Relaxed structures: ScRuNiZn

Films of ScRuNiZn with (110) faces were cut to different thicknesses. Each has the bulk's composition, and bare surfaces. The in-plane lattice was held at the bulk's, and all atoms relaxed.

The (110) surface of ScRuNiZn (F-43m), 4.3 Å film, relaxed in r2SCAN:
8
Lattice="6.0888 0 0 0 4.3054 0 0 0 15.1396" pbc="T T F"
Sc 3.001 2.153 6.131
Zn 0.015 2.153 6.395
Ni 4.828 0 6.842
Ru 1.289 0 6.938
Ru 4.334 2.153 8.202
Ni 1.784 2.153 8.298
Zn 3.059 0 8.745
Sc 6.045 0 9.008

The (110) surface of ScRuNiZn (F-43m), 4.3 Å film, relaxed in PBEsol:
8
Lattice="6.052 0 0 0 4.2794 0 0 0 15.1396" pbc="T T F"
Sc 2.984 2.14 6.132
Zn 0.016 2.14 6.379
Ni 4.791 0 6.847
Ru 1.287 0 6.942
Ru 4.313 2.14 8.198
Ni 1.765 2.14 8.293
Zn 3.042 0 8.76
Sc 6.01 0 9.007

The (110) surface of ScRuNiZn (F-43m), 6.4 Å film, relaxed in r2SCAN:
12
Lattice="6.0888 0 0 0 4.3054 0 0 0 17.2792" pbc="T T F"
Sc 3.038 2.153 6.368
Zn 6.065 2.153 6.535
Ru 1.448 0 6.561
Ni 4.657 0 6.715
Sc 0.063 0 8.64
Zn 2.997 0 8.64
Ni 1.643 2.153 8.64
Ru 4.456 2.153 8.64
Ni 4.657 0 10.564
Ru 1.448 0 10.718
Zn 6.065 2.153 10.744
Sc 3.038 2.153 10.911

The (110) surface of ScRuNiZn (F-43m), 6.4 Å film, relaxed in PBEsol:
12
Lattice="6.052 0 0 0 4.2794 0 0 0 17.2792" pbc="T T F"
Sc 3.019 2.14 6.349
Ru 1.455 0 6.574
Zn 6.031 2.14 6.555
Ni 4.611 0 6.738
Sc 0.069 0 8.64
Zn 2.977 0 8.64
Ni 1.649 2.14 8.64
Ru 4.412 2.14 8.64
Ni 4.611 0 10.542
Ru 1.455 0 10.705
Zn 6.031 2.14 10.724
Sc 3.019 2.14 10.93

The (110) surface of ScRuNiZn (F-43m), 8.6 Å film, relaxed in r2SCAN:
16
Lattice="6.0888 0 0 0 4.3054 0 0 0 19.4188" pbc="T T F"
Sc 2.985 2.153 6.274
Zn 6.067 2.153 6.369
Ru 1.356 0 6.678
Ni 4.751 0 6.732
Ru 4.548 2.153 8.417
Ni 1.568 2.153 8.475
Zn 3.04 0 8.635
Sc 0.04 0 8.846
Sc 3.084 2.153 10.573
Zn 6.084 2.153 10.783
Ni 4.613 0 10.944
Ru 1.504 0 11.001
Ni 1.706 2.153 12.687
Ru 4.401 2.153 12.741
Zn 3.023 0 13.05
Sc 6.029 0 13.145

The (110) surface of ScRuNiZn (F-43m), 8.6 Å film, relaxed in PBEsol:
16
Lattice="6.052 0 0 0 4.2794 0 0 0 19.4188" pbc="T T F"
Sc 2.962 2.14 6.247
Zn 6.034 2.14 6.345
Ru 1.348 0 6.712
Ni 4.718 0 6.759
Ni 1.568 2.14 8.449
Ru 4.514 2.14 8.385
Zn 3.023 0 8.66
Sc 0.042 0 8.87
Sc 3.068 2.14 10.548
Zn 6.049 2.14 10.759
Ru 1.488 0 11.034
Ni 4.594 0 10.97
Ni 1.692 2.14 12.66
Ru 4.374 2.14 12.707
Zn 3.008 0 13.074
Sc 5.988 0 13.172
